Relaxed structures: Ru9Pt

Hydrostatic pressure was applied to Ru9Pt. The atoms and the lattice relaxed at each pressure.

Ru9Pt (P-6m2), at 1.5 GPa, relaxed in r2SCAN:
{"group": "P-6m2", "cell": {"a": 2.707, "c": 21.462}, "sites": [["Pt", "1a", 0, 0, 0], ["Ru", "1d", "1/3", "2/3", 0.5], ["Ru", "2g", 0, 0, 0.2027], ["Ru", "2g", 0, 0, 0.4013], ["Ru", "2h", "1/3", "2/3", 0.1066], ["Ru", "2h", "1/3", "2/3", 0.3018]]}

Ru9Pt (P-6m2), at 1.5 GPa, relaxed in PBEsol:
{"group": "P-6m2", "cell": {"a": 2.695, "c": 21.375}, "sites": [["Pt", "1a", 0, 0, 0], ["Ru", "1d", "1/3", "2/3", 0.5], ["Ru", "2g", 0, 0, 0.2026], ["Ru", "2g", 0, 0, 0.4013], ["Ru", "2h", "1/3", "2/3", 0.1062], ["Ru", "2h", "1/3", "2/3", 0.3017]]}

Ru9Pt (P-6m2), at 3 GPa, relaxed in r2SCAN:
{"group": "P-6m2", "cell": {"a": 2.703, "c": 21.431}, "sites": [["Pt", "1a", 0, 0, 0], ["Ru", "1d", "1/3", "2/3", 0.5], ["Ru", "2g", 0, 0, 0.2027], ["Ru", "2g", 0, 0, 0.4013], ["Ru", "2h", "1/3", "2/3", 0.1065], ["Ru", "2h", "1/3", "2/3", 0.3018]]}

Ru9Pt (P-6m2), at 3 GPa, relaxed in PBEsol:
{"group": "P-6m2", "cell": {"a": 2.691, "c": 21.345}, "sites": [["Pt", "1a", 0, 0, 0], ["Ru", "1d", "1/3", "2/3", 0.5], ["Ru", "2g", 0, 0, 0.2026], ["Ru", "2g", 0, 0, 0.4012], ["Ru", "2h", "1/3", "2/3", 0.1061], ["Ru", "2h", "1/3", "2/3", 0.3017]]}

Ru9Pt (P-6m2), at 4.5 GPa, relaxed in r2SCAN:
{"group": "P-6m2", "cell": {"a": 2.699, "c": 21.401}, "sites": [["Pt", "1a", 0, 0, 0], ["Ru", "1d", "1/3", "2/3", 0.5], ["Ru", "2g", 0, 0, 0.2027], ["Ru", "2g", 0, 0, 0.4013], ["Ru", "2h", "1/3", "2/3", 0.1065], ["Ru", "2h", "1/3", "2/3", 0.3018]]}

Ru9Pt (P-6m2), at 4.5 GPa, relaxed in PBEsol:
{"group": "P-6m2", "cell": {"a": 2.687, "c": 21.317}, "sites": [["Pt", "1a", 0, 0, 0], ["Ru", "1d", "1/3", "2/3", 0.5], ["Ru", "2g", 0, 0, 0.2026], ["Ru", "2g", 0, 0, 0.4012], ["Ru", "2h", "1/3", "2/3", 0.1061], ["Ru", "2h", "1/3", "2/3", 0.3017]]}
